Cubic AgCu2Bi from first principles

AgCu2Bi was modelled from AgCu2Sn (F-43m; itself made from Cu3Sn by substitution) by replacing Sn by Bi.

The geometry is from PBEsol (our DFT code, 420 eV cutoff) under symmetry constraints. Values from the machine-learned potential PET-OMat-S and r2SCAN (VASP) follow a separate relaxation.

Computing times, on virtual CPUs of a shared Intel Xeon (Granite Rapids) server
Method | k-points | One run
PBEsol (our DFT code) | 11×11×11 | 46 s on 1 CPU
r2SCAN (VASP) | 11×11×11 | not given
PET-OMat-S | n/a | under 1 s on 1 CPU
One run is the wall time to compute the 4-atom cell from scratch, at fixed geometry with those k-points, plus any analysis of its bands, orbitals and charges, which differs between methods.

A machine-learned potential finds that this structure, once disturbed, distorts and gains at least 162 meV per atom. The density of states is a broadened average over interpolated bands, and can be 20% or more from the value at the Fermi level itself. The Fermi velocity is from interpolated bands, which at times puts it 10 to 20% too low.

data_AgCu2Bi
_symmetry_space_group_name_H-M 'F-43m'
_symmetry_Int_Tables_number 216
_cell_length_a 6.515
_cell_length_b 6.515
_cell_length_c 6.515
_cell_angle_alpha 90
_cell_angle_beta 90
_cell_angle_gamma 90
loop_
_atom_site_label
_atom_site_fract_x
_atom_site_fract_y
_atom_site_fract_z
Cu1 0 0 0.5
Cu2 0.25 0.25 0.75
Ag1 0.25 0.25 0.25
Bi1 0 0 0

At 0 K, PBEsol finds it unstable against strain. In PBEsol it is unstable against its elements.

Property | PBEsol | PET-OMat-S | r2SCAN
Formation energy (eV/atom) | 0.337 | 0.312 | 0.378
Volume per atom (Å³) | 17.28 | 18.15 | 17.80
Density of states at E_F (states/eV per atom) | 0.36 | n/a | 0.33
Highest phonon at Γ (cm⁻¹) | 120 | 112 | n/a
Mean Fermi velocity (10⁵ m/s) | 7.6 | n/a | 7.6

It has no band gap in PBEsol.